Relaxed structures: MgCdHg2Se4

The amount of Bi in MgCdHg2Se4 was varied, by putting it in place of one Hg atom in cells of 40 and 16 atoms. In each cell the atoms and the lattice relaxed.

MgCdHg2Se4 (I-42m), relaxed in LDA (SIESTA):
{"group": "I-42m", "cell": {"a": 6.07, "c": 11.649}, "sites": [["Cd", "2b", 0, 0, 0.5], ["Hg", "4d", 0, 0.5, 0.25], ["Mg", "2a", 0, 0, 0], ["Se", "8i", 0.247, 0.247, 0.1221]]}

Bi substituting for Hg in MgCdHg2Se4 (I-42m), 10% Bi, relaxed in r2SCAN (our DFT code):
{"group": "I-4", "cell": {"a": 13.819, "c": 12.175}, "sites": [["Bi", "2c", 0, 0.5, 0.25], ["Cd", "2b", 0, 0, 0.5], ["Cd", "8g", 0.1007, 0.2986, 0.9984], ["Hg", "2d", 0, 0.5, 0.75], ["Hg", "8g", 0.1006, 0.7962, 0.7522], ["Hg", "8g", 0.1017, 0.8119, 0.2425], ["Mg", "2a", 0, 0, 0], ["Mg", "8g", 0.1009, 0.2984, 0.5014], ["Se", "8g", 0.0476, 0.1537, 0.6201], ["Se", "8g", 0.0499, 0.662, 0.3809], ["Se", "8g", 0.0518, 0.146, 0.1191], ["Se", "8g", 0.0526, 0.647, 0.8823], ["Se", "8g", 0.2462, 0.2509, 0.3793]]}

Bi substituting for Hg in MgCdHg2Se4 (I-42m), 10% Bi, relaxed in PBEsol (our DFT code):
{"group": "I-4", "cell": {"a": 13.726, "c": 12.095}, "sites": [["Bi", "2c", 0, 0.5, 0.25], ["Cd", "2b", 0, 0, 0.5], ["Cd", "8g", 0.1005, 0.2985, 0.9983], ["Hg", "2d", 0, 0.5, 0.75], ["Hg", "8g", 0.1002, 0.7967, 0.7519], ["Hg", "8g", 0.1014, 0.8104, 0.2429], ["Mg", "2a", 0, 0, 0], ["Mg", "8g", 0.1015, 0.2983, 0.502], ["Se", "8g", 0.0477, 0.1525, 0.621], ["Se", "8g", 0.0507, 0.6623, 0.3813], ["Se", "8g", 0.0517, 0.6475, 0.881], ["Se", "8g", 0.0519, 0.1469, 0.1199], ["Se", "8g", 0.2471, 0.2504, 0.3784]]}

Bi substituting for Hg in MgCdHg2Se4 (I-42m), 10% Bi, relaxed in HSE06 (VASP):
{"group": "I-4", "cell": {"a": 13.812, "c": 12.199}, "sites": [["Bi", "2c", 0, 0.5, 0.25], ["Cd", "2b", 0, 0, 0.5], ["Cd", "8g", 0.1004, 0.298, 0.9977], ["Hg", "2d", 0, 0.5, 0.75], ["Hg", "8g", 0.1005, 0.7972, 0.7516], ["Hg", "8g", 0.1014, 0.8101, 0.2438], ["Mg", "2a", 0, 0, 0], ["Mg", "8g", 0.1014, 0.2985, 0.5021], ["Se", "8g", 0.0482, 0.1536, 0.6206], ["Se", "8g", 0.0494, 0.6609, 0.3816], ["Se", "8g", 0.0511, 0.146, 0.1198], ["Se", "8g", 0.0529, 0.6475, 0.8809], ["Se", "8g", 0.2459, 0.2512, 0.3787]]}

Bi substituting for Hg in MgCdHg2Se4 (I-42m), 10% Bi, relaxed in LDA (SIESTA):
{"group": "I-4", "cell": {"a": 13.683, "c": 11.67}, "sites": [["Bi", "2c", 0, 0.5, 0.25], ["Cd", "2b", 0, 0, 0.5], ["Cd", "8g", 0.1012, 0.3022, 0.9987], ["Hg", "2d", 0, 0.5, 0.75], ["Hg", "8g", 0.0991, 0.8107, 0.2387], ["Hg", "8g", 0.1026, 0.7949, 0.7536], ["Mg", "2a", 0, 0, 0], ["Mg", "8g", 0.1019, 0.2946, 0.5058], ["Se", "8g", 0.0456, 0.1503, 0.6267], ["Se", "8g", 0.0501, 0.6676, 0.3816], ["Se", "8g", 0.0517, 0.6462, 0.8812], ["Se", "8g", 0.0547, 0.1482, 0.1173], ["Se", "8g", 0.2482, 0.251, 0.3783]]}

Bi substituting for Hg in MgCdHg2Se4 (I-42m), 25% Bi, relaxed in r2SCAN (our DFT code):
16
Lattice="-3.1326 3.1331 -6.0862 -3.1326 3.1331 6.0862 6.2681 6.269 0" pbc="T T T"
Bi 0.001 3.134 -3.019
Hg 3.135 6.268 -2.849
Se 1.49 7.847 -1.453
Se -1.642 4.845 -1.404
Cd 3.16 3.165 -0.002
Mg 0.014 6.305 0
Cd 3.11 9.372 -0.002
Mg -0.01 12.498 0
Se 1.547 4.755 1.404
Se 4.722 7.782 1.404
Se -1.45 7.89 1.464
Se 1.454 10.913 1.464
Hg 0.001 3.134 2.863
Hg 3.135 6.268 2.988
Se 1.647 7.823 4.633
Se -1.489 4.556 4.682

Bi substituting for Hg in MgCdHg2Se4 (I-42m), 25% Bi, relaxed in PBEsol (our DFT code):
16
Lattice="-3.1015 3.1035 -6.0642 -3.1015 3.1035 6.0642 6.2171 6.221 0" pbc="T T T"
Bi 0.004 3.107 -3.021
Hg 3.112 6.218 -2.859
Se 1.499 7.785 -1.459
Se -1.635 4.796 -1.403
Cd 3.126 3.146 -0.003
Mg 0.029 6.245 -0.001
Cd 3.098 9.29 -0.003
Mg -0.008 12.397 -0.001
Se 1.548 4.706 1.425
Se 4.676 7.729 1.425
Se -1.428 7.841 1.453
Se 1.449 10.801 1.453
Hg 0.004 3.107 2.867
Hg 3.112 6.218 2.987
Se 1.624 7.753 4.605
Se -1.46 4.521 4.661

Bi substituting for Hg in MgCdHg2Se4 (I-42m), 25% Bi, relaxed in HSE06 (VASP):
16
Lattice="-3.1215 3.1231 -6.1275 -3.1215 3.1231 6.1275 6.2613 6.2645 0" pbc="T T T"
Hg 3.135 6.26 -2.915
Se 1.509 7.812 -1.47
Se -1.605 4.807 -1.416
Cd 3.142 3.186 -0.002
Mg 6.231 6.242 0
Mg 0.04 6.278 0
Cd 3.128 9.334 -0.002
Se -1.43 7.877 1.445
Se 1.457 10.889 1.445
Se 1.538 4.744 1.457
Se 4.732 7.776 1.457
Hg 0.005 3.128 2.947
Bi -3.117 6.251 3.034
Hg 3.135 6.26 3.03
Se -1.507 4.571 4.712
Se 1.64 7.831 4.658
